Relaxed structures: TaMnIrRh

In TaMnIrRh, every Ir atom was replaced by Co, Ni or Pt. Each began in the structure of TaMnIrRh, and the atoms and the lattice relaxed within its symmetry.

TaMnIrRh (I-4m2), spin-polarized, relaxed in r2SCAN (doubtful: it relaxed to a cell whose proportions differ from the given one's by over 8%):
{"group": "I-4m2", "cell": {"a": 4.125, "c": 7.059}, "sites": [["Ir", "2d", 0, 0.5, 0.75], ["Mn", "2b", 0, 0, 0.5], ["Rh", "2c", 0, 0.5, 0.25], ["Ta", "2a", 0, 0, 0]]}

TaMnIrRh (I-4m2), spin-polarized, relaxed in HSE06 (doubtful: it relaxed to a cell whose proportions differ from the given one's by over 8%):
{"group": "I-4m2", "cell": {"a": 4.173, "c": 6.946}, "sites": [["Ir", "2d", 0, 0.5, 0.75], ["Mn", "2b", 0, 0, 0.5], ["Rh", "2c", 0, 0.5, 0.25], ["Ta", "2a", 0, 0, 0]]}

TaMnNiRh (I-4m2), spin-polarized, relaxed in HSE06 (doubtful: it relaxed to a cell whose proportions differ from the given one's by over 8%):
{"group": "I-4m2", "cell": {"a": 3.973, "c": 7.197}, "sites": [["Mn", "2b", 0, 0, 0.5], ["Ni", "2d", 0, 0.5, 0.75], ["Rh", "2c", 0, 0.5, 0.25], ["Ta", "2a", 0, 0, 0]]}

TaMnPtRh (I-4m2), spin-polarized, relaxed in r2SCAN:
{"group": "I-4m2", "cell": {"a": 4.002, "c": 7.532}, "sites": [["Mn", "2b", 0, 0, 0.5], ["Pt", "2d", 0, 0.5, 0.75], ["Rh", "2c", 0, 0.5, 0.25], ["Ta", "2a", 0, 0, 0]]}

TaMnPtRh (I-4m2), spin-polarized, relaxed in HSE06:
{"group": "I-4m2", "cell": {"a": 4.051, "c": 7.447}, "sites": [["Mn", "2b", 0, 0, 0.5], ["Pt", "2d", 0, 0.5, 0.75], ["Rh", "2c", 0, 0.5, 0.25], ["Ta", "2a", 0, 0, 0]]}

TaMnNiRh (I-4m2), held on the lattice of TaMnIrRh, spin-polarized, relaxed in PBEsol:
{"group": "I-4m2", "cell": {"a": 3.901, "c": 7.451}, "sites": [["Mn", "2b", 0, 0, 0.5], ["Ni", "2d", 0, 0.5, 0.75], ["Rh", "2c", 0, 0.5, 0.25], ["Ta", "2a", 0, 0, 0]]}
